Relaxed structures: AlB3N4

In AlB3N4, every Al atom was replaced by Sc or In. Each began in the structure of AlB3N4, and the atoms and the lattice relaxed within its symmetry.

AlB3N4 (P-43m), relaxed in rSCAN (VASP):
{"group": "P-43m", "cell": {"a": 3.815}, "sites": [["Al", "1b", 0.5, 0.5, 0.5], ["B", "3d", 0, 0, 0.5], ["N", "4e", 0.232, 0.232, 0.768]]}

ScB3N4 (P-43m), relaxed in rSCAN (VASP):
{"group": "P-43m", "cell": {"a": 3.964}, "sites": [["B", "3d", 0, 0, 0.5], ["N", "4e", 0.2196, 0.2196, 0.7804], ["Sc", "1b", 0.5, 0.5, 0.5]]}

InB3N4 (P-43m), relaxed in rSCAN (VASP):
{"group": "P-43m", "cell": {"a": 4.005}, "sites": [["B", "3d", 0, 0, 0.5], ["In", "1b", 0.5, 0.5, 0.5], ["N", "4e", 0.2165, 0.2165, 0.7835]]}

ScB3N4 (P-43m), held on the lattice of AlB3N4, relaxed in PBEsol (ABINIT):
{"group": "P-43m", "cell": {"a": 3.819}, "sites": [["B", "3d", 0, 0, 0.5], ["N", "4e", 0.2183, 0.2183, 0.7817], ["Sc", "1b", 0.5, 0.5, 0.5]]}

ScB3N4 (P-43m), held on the lattice of AlB3N4, relaxed in PBE (GPAW):
{"group": "P-43m", "cell": {"a": 3.842}, "sites": [["B", "3d", 0, 0, 0.5], ["N", "4e", 0.2184, 0.2184, 0.7816], ["Sc", "1b", 0.5, 0.5, 0.5]]}

ScB3N4 (P-43m), held on the lattice of AlB3N4, relaxed in rSCAN (VASP):
{"group": "P-43m", "cell": {"a": 3.815}, "sites": [["B", "3d", 0, 0, 0.5], ["N", "4e", 0.2179, 0.2179, 0.7821], ["Sc", "1b", 0.5, 0.5, 0.5]]}
